VAg3Cu2 (P4/mmm)

This crystal was built from VPd3Cu2 (P4/mmm) by replacing Pd by Ag.

We optimised the atoms and lattice with plane-wave PBEsol in our DFT code, keeping the symmetry. For comparison we relaxed it with the hybrid HSE06 (our DFT code).

Computing times, on virtual CPUs of a shared AMD EPYC server
Method | k-points | One run
PBEsol (our DFT code) | 13×13×4 | 31 s on 1 CPU
r2SCAN (our DFT code) | 13×13×4 | 37 s on 1 CPU
HSE06 (our DFT code) | 11×11×3 | 34 s on 6 CPUs
HISS+SOC (our DFT code) | 11×11×3 | 1.8 min on 16 CPUs
One run is the wall time to compute the 6-atom cell from scratch, at fixed geometry with those k-points, plus any analysis of its bands, orbitals and charges, which differs between methods.

The properties listed below are for a state without spin. A further run found that under PBEsol a magnetic state lies lower, so the missing moment comes from the set-up and isn't that functional's prediction. Bulk VAg3Cu2 was computed without spin, since parallel spins gain little or nothing in it. At its relaxed geometry under PBEsol, an antiparallel start keeps its moments and ends about 30 meV per magnetic atom lower, so the moment, gap and stability given are not the ground state's. The plasma energy is the unscreened one, from the bands' slopes on the Fermi surface, which was sampled on a fine grid of its own, and not on the k-mesh. It is not the plasmon's energy, which is shifted by transitions between bands. Among metals that have been measured, Drude fits to optical data mostly come within 10% of such values for simple and noble metals. They are up to about 40% lower for transition metals and their compounds, and lower still for strongly correlated ones. The mean over directions is a root mean square. The product ρλ of resistivity and mean free path follows from the Fermi surface alone, which was sampled on a fine grid of its own, and not on the k-mesh. It assumes one mean free path λ for all electrons, and gives neither ρ nor λ by itself. The smaller it is, the less resistivity a thin film's or wire's surfaces add. As a guide to real films it is rough: among metals that have been measured, fits to resistivity against thickness match it for some, and are larger for most, at times tenfold. The mean over directions is a harmonic one, and can be far from the value in any one direction: here the values in the basal plane and along c differ by a factor of up to 1.7. HSE06 tends to make a metal's bands too wide and its moments too large, so a GGA is often nearer to measurement.

The crystal is tetragonal, P4/mmm (No. 123), with a = 2.691 Å, c = 11.837 Å. Its sites are V 1a (0, 0, 0); Cu 2g (0, 0, 0.3382); Ag 1d (1/2, 1/2, 1/2), 2h (1/2, 1/2, 0.1754).

Formation energy (eV/atom): PBEsol gives 0.211, HSE06 gives 0.253
Volume per atom (Å³): PBEsol gives 14.28, HSE06 gives 14.96
Drude plasma energy (mean over directions), in eV: PBEsol gives 5.07
Resistivity times mean free path, ρλ (mean over directions), in 10⁻¹⁶ Ω m²: PBEsol gives 9.74

It has no band gap in PBEsol. It has none in HSE06 or HISS+SOC either.

At 0 K, PBEsol finds an imaginary vibration in a supercell of 300 atoms, which may only come from too few k-points, though PBEsol in the program VASP finds no imaginary vibration at the zone centre. In PBEsol it is unstable against its elements, as long as it has no moment.